Relaxed structures: NiSeS

Films of NiSeS with (001) faces were cut to different thicknesses. Each has the bulk's composition, and bare surfaces. The in-plane lattice was held at the bulk's, and all atoms relaxed.

The (001) surface of NiSeS (P213), 5.7 Å film, relaxed in r2SCAN:
12
Lattice="5.7648 0 0 0 5.7648 0 0 0 17.2203" pbc="T T F"
Se 5.08 2.137 6.363
S 3.674 5.022 6.482
Ni 2.943 2.974 7.105
Ni 5.748 5.719 7.053
S 0.744 3.62 7.393
Se 2.227 0.704 7.555
Se 3.538 3.586 9.665
S 5.02 0.738 9.828
Ni 2.821 0.092 10.115
Ni 0.017 2.837 10.167
S 2.09 2.14 10.739
Se 0.685 5.02 10.858

The (001) surface of NiSeS (P213), 5.7 Å film, relaxed in PBEsol:
12
Lattice="5.6725 0 0 0 5.6725 0 0 0 17.2203" pbc="T T F"
Se 4.928 2.099 6.435
S 3.563 4.929 6.516
Ni 2.839 2.952 7.246
Ni 5.529 5.654 7.326
S 0.639 3.528 7.636
Se 2.147 0.692 7.656
S 5.033 0.692 9.585
Se 3.526 3.529 9.565
Ni 0.143 2.818 9.895
Ni 2.834 0.115 9.975
S 2.109 2.092 10.705
Se 0.745 4.935 10.785

The (001) surface of NiSeS (P213), 8.5 Å film, relaxed in r2SCAN:
18
Lattice="5.7648 0 0 0 5.7648 0 0 0 20.0551" pbc="T T F"
Se 5.06 2.163 6.339
S 3.586 5.044 6.453
Ni 2.907 2.992 7.123
Ni 5.633 5.738 7.193
S 0.652 3.576 7.484
Se 2.202 0.687 7.58
S 5.1 0.676 9.418
Se 3.556 3.555 9.414
Ni 2.914 0.075 10.02
Ni 0.031 2.807 10.035
S 2.217 2.206 10.637
Se 0.674 5.092 10.641
Se 5.084 2.196 12.475
S 3.535 5.071 12.571
Ni 2.75 2.909 12.862
Ni 0.025 5.655 12.932
S 0.704 3.603 13.602
Se 2.177 0.719 13.716

The (001) surface of NiSeS (P213), 8.5 Å film, relaxed in PBEsol:
18
Lattice="5.6725 0 0 0 5.6725 0 0 0 20.0551" pbc="T T F"
Se 4.959 2.084 6.406
S 3.533 4.924 6.504
Ni 2.843 2.916 7.195
Ni 5.533 5.614 7.286
S 0.641 3.487 7.611
Se 2.154 0.659 7.666
S 5.013 0.668 9.407
Se 3.526 3.512 9.4
Ni 0.064 2.769 9.981
Ni 2.9 0.067 10.074
S 2.177 2.168 10.648
Se 0.69 4.996 10.655
Se 4.99 2.177 12.389
S 3.477 5.022 12.444
Ni 2.697 2.895 12.77
Ni 0.007 5.592 12.86
Se 2.123 0.753 13.649
S 0.697 3.584 13.551

The (001) surface of NiSeS (P213), 11.3 Å film, relaxed in r2SCAN:
24
Lattice="5.7648 0 0 0 5.7648 0 0 0 22.8899" pbc="T T F"
Se 5.049 2.142 6.309
S 3.591 5.022 6.416
Ni 2.903 2.965 7.101
Ni 5.63 5.719 7.181
Se 2.201 0.673 7.53
S 0.645 3.553 7.475
S 5.124 0.675 9.369
Se 3.548 3.564 9.352
Ni 2.948 0.08 10.035
Ni 0.046 2.841 9.951
S 2.227 2.243 10.612
Se 0.678 5.112 10.63
Se 5.087 2.229 12.26
S 3.538 5.126 12.277
Ni 2.817 2.962 12.855
Ni 5.718 5.723 12.939
Se 2.217 0.682 13.538
S 0.64 3.557 13.521
S 5.119 0.671 15.415
Se 3.564 3.555 15.36
Ni 0.135 2.836 15.709
Ni 2.862 0.083 15.788
S 2.173 2.14 16.474
Se 0.715 5.025 16.58

The (001) surface of NiSeS (P213), 11.3 Å film, relaxed in PBEsol:
24
Lattice="5.6725 0 0 0 5.6725 0 0 0 22.8899" pbc="T T F"
Se 4.934 2.072 6.399
S 3.54 4.912 6.488
Ni 2.83 2.91 7.201
Ni 5.523 5.612 7.299
Se 2.141 0.661 7.639
S 0.632 3.485 7.613
S 5.028 0.682 9.395
Se 3.507 3.542 9.374
Ni 0.068 2.822 9.92
Ni 2.901 0.107 10.06
S 2.172 2.206 10.66
Se 0.689 5.022 10.695
Se 4.984 2.186 12.195
S 3.5 5.042 12.23
Ni 2.771 2.943 12.83
Ni 5.605 5.658 12.969
Se 2.166 0.706 13.516
S 0.645 3.518 13.494
S 5.041 0.649 15.277
Se 3.531 3.498 15.251
Ni 0.15 2.776 15.591
Ni 2.842 0.074 15.689
S 2.133 2.076 16.402
Se 0.738 4.909 16.491

The (001) surface of NiSeS (P213), 14.2 Å film, relaxed in r2SCAN:
30
Lattice="5.7648 0 0 0 5.7648 0 0 0 25.7246" pbc="T T F"
Se 5.045 2.149 6.277
S 3.587 5.029 6.39
Ni 2.899 2.973 7.08
Ni 5.627 5.726 7.155
S 0.644 3.56 7.444
Se 2.196 0.682 7.501
S 5.119 0.681 9.333
Se 3.554 3.576 9.322
Ni 0.046 2.852 9.921
Ni 2.945 0.09 10.021
S 2.231 2.249 10.582
Se 0.677 5.118 10.594
Se 5.101 2.218 12.19
S 3.527 5.122 12.227
Ni 2.821 2.938 12.807
Ni 5.704 5.709 12.918
Se 2.218 0.665 13.534
S 0.645 3.525 13.498
S 5.114 0.634 15.143
Se 3.56 3.529 15.131
Ni 0.063 2.792 15.704
Ni 2.929 0.03 15.803
S 2.237 2.202 16.392
Se 0.672 5.072 16.402
Se 5.078 2.2 18.223
S 3.527 5.087 18.28
Ni 2.745 2.921 18.569
Ni 0.016 5.674 18.645
S 0.705 3.618 19.334
Se 2.162 0.734 19.448

The (001) surface of NiSeS (P213), 14.2 Å film, relaxed in PBEsol:
30
Lattice="5.6725 0 0 0 5.6725 0 0 0 25.7246" pbc="T T F"
Se 4.933 2.074 6.394
S 3.542 4.915 6.492
Ni 2.831 2.91 7.208
Ni 5.529 5.612 7.296
Se 2.143 0.661 7.64
S 0.637 3.485 7.603
S 5.026 0.684 9.387
Se 3.52 3.546 9.375
Ni 0.071 2.818 9.925
Ni 2.903 0.107 10.069
S 2.179 2.201 10.657
Se 0.696 5.018 10.678
Se 5 2.154 12.158
S 3.497 5.022 12.209
Ni 2.776 2.897 12.797
Ni 5.612 5.611 12.928
S 0.661 3.486 13.516
Se 2.164 0.682 13.566
Se 3.533 3.491 15.047
S 5.015 0.635 15.068
Ni 0.067 2.729 15.656
Ni 2.907 0.019 15.799
S 2.19 2.152 16.338
Se 0.684 4.963 16.349
Se 4.979 2.175 18.085
S 3.473 5.023 18.121
Ni 2.692 2.897 18.428
Ni 5.667 5.598 18.516
S 0.706 3.594 19.233
Se 2.097 0.763 19.331
